Co6Li2CdSi3 (Cmmm)

Co6Li2CdSi3 was built from Co2ZnSi (P4/mmm) by replacing 33.3% of the Zn by Cd in an ordered pattern, then replacing Zn by Li.

We optimised the atoms and lattice with plane-wave PBEsol, keeping the symmetry. We then ran the hybrid HSE06 on the result. For comparison we relaxed it with the machine-learned potential PET-OMat-S and r2SCAN.

Computing times, on virtual CPUs of a shared AMD EPYC server
Method | k-points | One run
PBEsol | 8×5×8 | 63 s on 1 CPU
r2SCAN | 8×5×8 | 44 s on 1 CPU
HSE06 | 8×5×8 | 72 s on 8 CPUs
HISS | 8×5×8 | 87 s on 8 CPUs
PET-OMat-S | n/a | under 1 s on 1 CPU
PBEsol+DMFT (w2dynamics) | 10×6×10 | not given
One run is the wall time to compute the 12-atom cell from scratch, at fixed geometry with those k-points, plus any analysis of its bands, orbitals and charges, which differs between methods. DMFT's k-points and times are for primitive cells, which can have fewer atoms, and one run covers its bands and all the iterations of its loop.

The properties listed below are for a state with no moment on Co. HSE06 tends to make a metal's bands too wide and its moments too large, so a GGA is often nearer to measurement. The density of states is a broadened average over interpolated bands, and can be 20% or more from the value at the Fermi level itself. A review of the runs doubts the density of states and formation energy from r2SCAN, HSE06 and HISS, as a missing or small moment may come from starting with too little spin, or none. A review of the runs doubts the density of states from PBEsol and r2SCAN, as the average over energy may be far from the value at the Fermi level itself, and can even change the other way.

The crystal is orthorhombic (Cmmm). Its primitive cell in POSCAR format:
Co6Li2CdSi3
1.0
-2.7264 -2.7264 0
0 0 -6.0205
5.4558 -2.7294 0
Si Co Cd Li
3 6 1 2
Direct
0.5 0.5 0
0.833 0.5 0.666
0.167 0.5 0.334
0 0.7119 0
0.3322 0.7148 0.6644
0.6678 0.7148 0.3356
0 0.2881 0
0.3322 0.2852 0.6644
0.6678 0.2852 0.3356
0.5 0 0
0.831 0 0.6621
0.169 0 0.3379

At 0 K, PBEsol finds no imaginary vibration at the zone centre.

Property | PBEsol | HSE06 | PET-OMat-S | r2SCAN
Formation energy (eV/atom) | −0.287 | n/a | −0.238 | −0.114
Volume per atom (Å³) | 11.20 | n/a | 11.73 | 11.26
Bulk modulus (GPa) | n/a | n/a | 125 | n/a
Density of states within 0.4 eV of E_F (states/eV per atom) | 0.70 | 0.23 | n/a | 0.49
Highest phonon at Γ (cm⁻¹) | 453 | n/a | 428 | 457

It has no band gap in PBEsol, and the states at the Fermi level are mainly Co d. It has none in HSE06 or HISS either. Dynamical mean-field theory (PBEsol+DMFT in w2dynamics; U = 7.3 eV and J = 0.88 eV on Co d) describes the paramagnet at 600 K. Such results depend on U and J. The paramagnet is a Fermi liquid. It has a mass enhancement of 1.5 and no large unscreened d moment.